Computed properties of Fe2PtPdNi4 (Pmmm)

Fe2PtPdNi4 was modelled from Fe2CoPdNi4 (Pmmm; itself made from Ni3Fe by substitution) by replacing Co by Pt.

PBEsol: plane-wave DFT (our DFT code), gave the structure
PET-OMat-S: machine-learned potential, relaxed for itself
LDA: plane-wave DFT (VASP), at the PBEsol geometry

Computing times, on virtual CPUs of a shared Intel Xeon (Granite Rapids) server
Method | k-points | One run
PBEsol (our DFT code) | 10×10×5 | 1.8 min on 4 CPUs
LDA (VASP) | 10×10×5 | not given
PET-OMat-S | n/a | under 1 s on 1 CPU
One run is the wall time to compute the 8-atom cell from scratch, at fixed geometry with those k-points, plus any analysis of its bands, orbitals and charges, which differs between methods.

The density of states is a broadened average over interpolated bands, and can be 20% or more from the value at the Fermi level itself. Bulk Fe2PtPdNi4 was computed with parallel spins. At its relaxed geometry under PBEsol, the lower of two antiparallel starts ends about 20 meV per magnetic atom higher, and no other order was tried.

Property | Method and value
Formation energy (eV/atom) | PBEsol gives −0.072, PET-OMat-S gives −0.088
Spin moment per atom (μB) | PBEsol gives 1.15, LDA gives 1.12
Volume per atom (Å³) | PBEsol gives 11.88, PET-OMat-S gives 12.36
Bulk modulus (GPa) | PET-OMat-S gives 167
Density of states at E_F (states/eV per atom) | PBEsol gives 0.81, LDA gives 0.95

It has no band gap in PBEsol, and the states at the Fermi level are mainly Ni d and Fe d.

At 0 K, PET-OMat-S finds no imaginary vibration in a supercell of 32 atoms.

{"space_group": "Pmmm (No. 47)", "abc_angstrom": [3.678, 3.689, 7.007], "angles": [90, 90, 90], "sites": [["Fe", "2q", 0, 0, 0.2307], ["Pt", "1d", 0.5, 0, 0.5], ["Ni", "2t", 0.5, 0.5, 0.2341], ["Ni", "1b", 0.5, 0, 0], ["Ni", "1e", 0, 0.5, 0], ["Pd", "1g", 0, 0.5, 0.5]]}